Relaxed structures: HfTiCu2Ge2

Biaxial strain was applied to HfTiCu2Ge2 in the (110) plane. Positive strain is tensile. The atoms and the rest of the lattice relaxed, so that the only stress is the imposed one.

HfTiCu2Ge2 (I4mm), +1.2% biaxial strain in the (110) plane, relaxed in PBEsol (VASP):
{"group": "Fmm2", "cell": {"a": 5.187, "b": 5.272, "c": 13.38}, "sites": [["Cu", "8b", 0.25, 0.25, 0.0012], ["Ge", "4a", 0, 0, 0.1288], ["Ge", "4a", 0, 0, 0.8704], ["Hf", "4a", 0, 0, 0.3288], ["Ti", "4a", 0, 0, 0.6696]]}

HfTiCu2Ge2 (I4mm), +2.4% biaxial strain in the (110) plane, relaxed in PBEsol (VASP):
{"group": "Fmm2", "cell": {"a": 5.165, "b": 5.335, "c": 13.539}, "sites": [["Cu", "8b", 0.25, 0.25, 0.0012], ["Ge", "4a", 0, 0, 0.1288], ["Ge", "4a", 0, 0, 0.8705], ["Hf", "4a", 0, 0, 0.3285], ["Ti", "4a", 0, 0, 0.6698]]}

HfTiCu2Ge2 (I4mm), +3.6% biaxial strain in the (110) plane, relaxed in PBEsol (VASP):
{"group": "Fmm2", "cell": {"a": 5.146, "b": 5.397, "c": 13.697}, "sites": [["Cu", "8b", 0.25, 0.25, 0.0012], ["Ge", "4a", 0, 0, 0.1289], ["Ge", "4a", 0, 0, 0.8706], ["Hf", "4a", 0, 0, 0.3281], ["Ti", "4a", 0, 0, 0.6699]]}

HfTiCu2Ge2 (I4mm), +3.6% biaxial strain in the (110) plane, other dimensions held, relaxed in PBEsol (VASP):
{"group": "Fmm2", "cell": {"a": 5.21, "b": 5.397, "c": 13.697}, "sites": [["Cu", "8b", 0.25, 0.25, 0.0013], ["Ge", "4a", 0, 0, 0.1291], ["Ge", "4a", 0, 0, 0.8702], ["Hf", "4a", 0, 0, 0.3289], ["Ti", "4a", 0, 0, 0.6693]]}
